Monoclinic CuZn3O4 from first principles

This crystal was derived from MgZn3O4 (C2/m; itself made from ZnO by substitution) by replacing Mg by Cu.

We optimised the atoms and lattice with plane-wave LDA, keeping the symmetry. For comparison we relaxed it with the machine-learned potential SevenNet-l3i5.

Computing times, on virtual CPUs of a shared Intel Xeon (Granite Rapids) server
Method | k-points | One run
LDA | 12×12×7 | 2.7 min on 2 CPUs
SevenNet-l3i5 | n/a | under 1 s on 1 CPU
One run is the wall time to compute the 8-atom cell from scratch, at fixed geometry with those k-points, plus any analysis of its bands, orbitals and charges, which differs between methods.

LDA often misses the gap of magnetic compounds like this one. Bulk CuZn3O4 was computed with parallel spins. At its relaxed geometry under LDA, the lower of two antiparallel starts ends within 15 meV per magnetic atom, so the true order is left open.

The crystal is monoclinic (C2/m). Its primitive cell in JSON:
{"lattice_angstrom": [[4.9221, -1.4474, 0.1832], [4.9221, 1.4474, 0.1832], [-0.7066, 0.0, 5.2661]], "species": ["O", "O", "O", "O", "Cu", "Zn", "Zn", "Zn"], "fractional": [[0.1245, 0.1245, 0.412], [0.6312, 0.6312, 0.9167], [0.8755, 0.8755, 0.588], [0.3688, 0.3688, 0.0833], [0.5, 0.5, 0.5], [0.0, 0.0, 0.0], [0.7531, 0.7531, 0.2492], [0.2469, 0.2469, 0.7508]]}

At 0 K, LDA finds no imaginary vibration at the zone centre, though SevenNet-l3i5 finds a vibration that is very soft or unstable.

Property | Method and value
Formation energy (eV/atom) | LDA gives −1.303, SevenNet-l3i5 gives −1.059
Spin moment per atom (μB) | LDA gives 0.11
Volume per atom (Å³) | LDA gives 9.43, SevenNet-l3i5 gives 10.29
Bulk modulus (GPa) | SevenNet-l3i5 gives 126

It has no band gap in LDA, and the states at the Fermi level are mainly Cu d and O p.